Relaxed structures: Na2NiFeF7

One point defect at a time was put into Na2NiFeF7: Fe vacancy; Kr interstitial. The perfect cell has 44 atoms. Its lattice was held, and the atoms relaxed.

Na2NiFeF7 (Imma), spin-polarized, not the ground state, relaxed in PBEsol:
{"group": "Imma", "cell": {"a": 7.2, "b": 10.247, "c": 7.451}, "sites": [["F", "4e", 0, 0.25, 0.1476], ["F", "8h", 0, 0.0927, 0.7303], ["F", "16j", 0.2018, 0.1167, 0.4347], ["Fe", "4b", 0, 0, 0.5], ["Na", "4a", 0, 0, 0], ["Na", "4d", 0.25, 0.25, 0.75], ["Ni", "4c", 0.25, 0.25, 0.25]]}

A neutral Fe vacancy in Na2NiFeF7 (Imma), 44-atom cell, spin-polarized, not the ground state, relaxed in PBEsol:
43
Lattice="7.1998 0 0 0 0 -7.4506 0 10.2473 0" pbc="T T T"
Na 0.005 5.287 -7.421
F 2.133 6.324 -6.882
F 5.076 6.325 -6.886
F 2.222 9.076 -6.838
F 4.974 9.073 -6.827
F 0.003 1.58 -6.112
F 0.01 7.718 -6.025
F 3.6 0.99 -5.791
F 3.608 4.19 -5.812
Ni 1.832 7.677 -5.531
Ni 5.379 7.68 -5.532
Na 5.443 2.386 -5.351
F 0.017 4.381 -5.45
Na 1.76 2.382 -5.346
F 3.602 7.41 -5
F 1.493 6.314 -4.158
F 5.728 6.319 -4.177
F 1.718 8.905 -4.208
F 5.484 8.906 -4.202
Fe 0.004 5.113 -3.75
Na 3.605 5.113 -3.742
Na 3.605 10.241 -3.734
F 1.47 3.9 -3.315
F 5.726 3.906 -3.337
F 1.74 1.33 -3.246
F 5.471 1.333 -3.242
F 3.607 2.871 -2.457
F 7.193 5.84 -2.054
Na 5.427 7.844 -2.13
Na 1.775 7.851 -2.133
Ni 1.825 2.573 -1.934
Ni 5.379 2.577 -1.936
F 3.604 6.057 -1.681
F 3.604 9.263 -1.665
F 7.195 2.459 -1.445
F 0 8.56 -1.302
F 2.236 1.194 -0.629
F 4.977 1.189 -0.617
F 2.111 3.945 -0.597
F 5.098 3.944 -0.603
Na 0 0.016 -0.059
Fe 3.602 0.004 -0.002
Fe 3.604 5.118 -0.022

A neutral Kr interstitial in Na2NiFeF7 (Imma), 44-atom cell, spin-polarized, not the ground state, relaxed in PBEsol:
45
Lattice="7.1998 0 0 0 0 -7.4506 0 10.2473 0" pbc="T T T"
Na 7.168 0.098 -7.441
Fe 3.573 0.26 -7.36
F 2.296 6.312 -6.926
F 4.984 6.304 -6.939
F 2.202 9.159 -6.888
F 4.983 9.173 -6.85
F 7.144 7.627 -6.459
F 3.518 4.05 -5.825
F 7.105 4.073 -5.655
F 3.52 1.056 -5.615
Na 1.705 2.55 -5.577
Na 5.327 2.556 -5.601
Ni 1.709 7.689 -5.617
Ni 5.359 7.69 -5.603
F 7.102 1.079 -5.436
F 3.514 7.757 -4.819
F 1.286 6.144 -4.48
F 1.182 9.148 -4.442
F 5.668 6.245 -4.325
F 5.692 9.004 -4.217
Fe 7.089 4.928 -3.918
Na 3.487 5.003 -3.758
Na 3.449 10.063 -3.78
Fe 7.05 0.126 -3.736
F 1.365 3.742 -3.482
F 5.609 3.734 -3.544
F 5.474 1.211 -3.389
F 1.461 1.09 -3.199
F 3.52 2.774 -2.558
Na 5.77 7.535 -2.448
F 6.886 5.556 -2.149
Kr 1.514 7.657 -2.067
F 6.768 9.641 -2.009
Ni 1.722 2.567 -1.921
Ni 5.339 2.56 -1.948
F 3.887 5.94 -1.754
F 3.714 9.666 -1.624
F 7.133 2.389 -1.279
F 2.019 4.071 -0.67
F 5.144 3.911 -0.505
Na 3.633 7.77 -0.501
F 2.084 1.4 -0.347
F 5.033 1.404 -0.334
Fe 3.619 4.957 -0.073
Na 0.028 5.314 -0.007
